Relaxed structures: Mn3Co4Si

In Mn3Co4Si, one Si atom in 4 was replaced by Al, Ge or As. All runs used one cell of 32 atoms, in which the atoms and the lattice relaxed.

Mn3Co4Si (I4/mmm), spin-polarized, relaxed in r2SCAN:
{"group": "I4/mmm", "cell": {"a": 3.98, "c": 11.294}, "sites": [["Co", "8g", 0, 0.5, 0.1223], ["Mn", "2a", 0, 0, 0], ["Mn", "4e", 0, 0, 0.2518], ["Si", "2b", 0, 0, 0.5]]}

Al substituting for Si in Mn3Co4Si (I4/mmm), 1 in 4, spin-polarized, relaxed in r2SCAN:
{"group": "I4/mmm", "cell": {"a": 5.638, "c": 22.611}, "sites": [["Al", "2a", 0, 0, 0], ["Co", "16m", 0.2456, 0.2456, 0.4375], ["Co", "16m", 0.2499, 0.2499, 0.311], ["Mn", "4c", 0, 0.5, 0], ["Mn", "4e", 0, 0, 0.1238], ["Mn", "4e", 0, 0, 0.2498], ["Mn", "4e", 0, 0, 0.3746], ["Mn", "8g", 0, 0.5, 0.126], ["Si", "2b", 0, 0, 0.5], ["Si", "4d", 0, 0.5, 0.25]]}

Al substituting for Si in Mn3Co4Si (I4/mmm), 1 in 4, spin-polarized, relaxed in PBEsol:
{"group": "I4/mmm", "cell": {"a": 5.594, "c": 22.437}, "sites": [["Al", "2a", 0, 0, 0], ["Co", "16m", 0.2456, 0.2456, 0.4369], ["Co", "16m", 0.2498, 0.2498, 0.1885], ["Mn", "4c", 0, 0.5, 0], ["Mn", "4e", 0, 0, 0.1239], ["Mn", "4e", 0, 0, 0.2499], ["Mn", "4e", 0, 0, 0.3744], ["Mn", "8g", 0, 0.5, 0.1259], ["Si", "2b", 0, 0, 0.5], ["Si", "4d", 0, 0.5, 0.25]]}

Al substituting for Si in Mn3Co4Si (I4/mmm), 1 in 4, spin-polarized, relaxed in r2SCAN+rVV10:
{"group": "I4/mmm", "cell": {"a": 5.622, "c": 22.544}, "sites": [["Al", "2a", 0, 0, 0], ["Co", "16m", 0.2457, 0.2457, 0.4374], ["Co", "16m", 0.2499, 0.2499, 0.3111], ["Mn", "4c", 0, 0.5, 0], ["Mn", "4e", 0, 0, 0.1238], ["Mn", "4e", 0, 0, 0.2498], ["Mn", "4e", 0, 0, 0.3746], ["Mn", "8g", 0, 0.5, 0.126], ["Si", "2b", 0, 0, 0.5], ["Si", "4d", 0, 0.5, 0.25]]}

Ge substituting for Si in Mn3Co4Si (I4/mmm), 1 in 4, spin-polarized, relaxed in r2SCAN:
{"group": "I4/mmm", "cell": {"a": 5.642, "c": 22.633}, "sites": [["Co", "16m", 0.2469, 0.2469, 0.4378], ["Co", "16m", 0.2498, 0.2498, 0.3109], ["Ge", "2a", 0, 0, 0], ["Mn", "4c", 0, 0.5, 0], ["Mn", "4e", 0, 0, 0.1246], ["Mn", "4e", 0, 0, 0.25], ["Mn", "4e", 0, 0, 0.3751], ["Mn", "8g", 0, 0.5, 0.1263], ["Si", "2b", 0, 0, 0.5], ["Si", "4d", 0, 0.5, 0.25]]}

Ge substituting for Si in Mn3Co4Si (I4/mmm), 1 in 4, spin-polarized, relaxed in PBEsol:
{"group": "I4/mmm", "cell": {"a": 5.6, "c": 22.448}, "sites": [["Co", "16m", 0.2469, 0.2469, 0.4372], ["Co", "16m", 0.2499, 0.2499, 0.3114], ["Ge", "2a", 0, 0, 0], ["Mn", "4c", 0, 0.5, 0], ["Mn", "4e", 0, 0, 0.1247], ["Mn", "4e", 0, 0, 0.25], ["Mn", "4e", 0, 0, 0.375], ["Mn", "8g", 0, 0.5, 0.1262], ["Si", "2b", 0, 0, 0.5], ["Si", "4d", 0, 0.5, 0.25]]}

Ge substituting for Si in Mn3Co4Si (I4/mmm), 1 in 4, spin-polarized, relaxed in r2SCAN+rVV10:
{"group": "I4/mmm", "cell": {"a": 5.625, "c": 22.563}, "sites": [["Co", "16m", 0.247, 0.247, 0.4378], ["Co", "16m", 0.2498, 0.2498, 0.311], ["Ge", "2a", 0, 0, 0], ["Mn", "4c", 0, 0.5, 0], ["Mn", "4e", 0, 0, 0.1246], ["Mn", "4e", 0, 0, 0.25], ["Mn", "4e", 0, 0, 0.3751], ["Mn", "8g", 0, 0.5, 0.1263], ["Si", "2b", 0, 0, 0.5], ["Si", "4d", 0, 0.5, 0.25]]}

As substituting for Si in Mn3Co4Si (I4/mmm), 1 in 4, spin-polarized, relaxed in r2SCAN:
{"group": "I4/mmm", "cell": {"a": 5.646, "c": 22.66}, "sites": [["As", "2a", 0, 0, 0], ["Co", "16m", 0.2483, 0.2483, 0.4382], ["Co", "16m", 0.2497, 0.2497, 0.3108], ["Mn", "4c", 0, 0.5, 0], ["Mn", "4e", 0, 0, 0.1255], ["Mn", "4e", 0, 0, 0.2501], ["Mn", "4e", 0, 0, 0.3756], ["Mn", "8g", 0, 0.5, 0.1265], ["Si", "2b", 0, 0, 0.5], ["Si", "4d", 0, 0.5, 0.25]]}

As substituting for Si in Mn3Co4Si (I4/mmm), 1 in 4, spin-polarized, relaxed in PBEsol:
{"group": "I4/mmm", "cell": {"a": 5.606, "c": 22.472}, "sites": [["As", "2a", 0, 0, 0], ["Co", "16m", 0.2484, 0.2484, 0.4376], ["Co", "16m", 0.2497, 0.2497, 0.3113], ["Mn", "4c", 0, 0.5, 0], ["Mn", "4e", 0, 0, 0.1256], ["Mn", "4e", 0, 0, 0.2501], ["Mn", "4e", 0, 0, 0.3754], ["Mn", "8g", 0, 0.5, 0.1264], ["Si", "2b", 0, 0, 0.5], ["Si", "4d", 0, 0.5, 0.25]]}

As substituting for Si in Mn3Co4Si (I4/mmm), 1 in 4, spin-polarized, relaxed in r2SCAN+rVV10:
{"group": "I4/mmm", "cell": {"a": 5.63, "c": 22.59}, "sites": [["As", "2a", 0, 0, 0], ["Co", "16m", 0.2484, 0.2484, 0.4382], ["Co", "16m", 0.2497, 0.2497, 0.3109], ["Mn", "4c", 0, 0.5, 0], ["Mn", "4e", 0, 0, 0.1255], ["Mn", "4e", 0, 0, 0.2501], ["Mn", "4e", 0, 0, 0.3756], ["Mn", "8g", 0, 0.5, 0.1265], ["Si", "2b", 0, 0, 0.5], ["Si", "4d", 0, 0.5, 0.25]]}
